Tetragonal Ag5Cl4Br from first principles

The starting structure is that of AgCl (Fm-3m), with 1/5 of the Cl replaced by Br in one ordered arrangement.

Method
PBEsol: plane-wave DFT (our DFT code), gave the structure
PBEsol0: hybrid DFT (our DFT code), at the PBEsol geometry
PET-OMat-S: machine-learned potential, relaxed for itself

The formation energy's elemental references include the Br2 molecule.

Properties
Property | Method and value
Band gap (eV) | PBEsol gives 0.42, PBEsol0 gives 2.46
Formation energy (eV/atom) | PBEsol gives −0.411, PET-OMat-S gives −0.540
Volume per atom (Å³) | PBEsol gives 20.78, PET-OMat-S gives 22.62
Bulk modulus (GPa) | PBEsol gives 55, PET-OMat-S gives 41
Harmonic-mean electron mass (m_e) | PBEsol gives 0.237
Harmonic-mean hole mass (m_e) | PBEsol gives 0.49

In PBEsol the gap is indirect; the valence edge is mainly Br p and Ag d; the conduction edge is mainly Ag s. The tight-binding model GFN1-xTB disagrees on the harmonic-mean electron mass, giving 0.723 m_e.

Stability
At 0 K, PBEsol finds a vibration that is very soft or unstable, though PBEsol in the program VASP finds no imaginary vibration at the zone centre.

Structure
The crystal is tetragonal (I4/mmm). Its primitive cell in fractional coordinates:
a, b, c = 3.899, 3.899, 13.942 Å; α, β, γ = 98.04°, 81.96°, 90°
Cl 0.8976 0.1024 0.2049
Cl 0.2988 0.7012 0.4024
Cl 0.7012 0.2988 0.5976
Cl 0.1024 0.8976 0.7951
Br 0.5 0.5 0
Ag 0 0 0
Ag 0.3969 0.6031 0.2062
Ag 0.7995 0.2005 0.401
Ag 0.2005 0.7995 0.599
Ag 0.6031 0.3969 0.7938

Computing times, on virtual CPUs of a shared Intel Xeon (Granite Rapids) server
Method | k-points | One run
PBEsol (our DFT code) | 7×7×7 | 77 s on 1 CPU
r2SCAN (our DFT code) | 7×7×7 | 47 s on 1 CPU
PBEsol0 (our DFT code) | 4×4×4 | 2.5 min on 6 CPUs
PET-OMat-S | n/a | under 1 s on 1 CPU
One run is the wall time to compute the 10-atom cell from scratch, at fixed geometry with those k-points, plus any analysis of its bands, orbitals and charges, which differs between methods.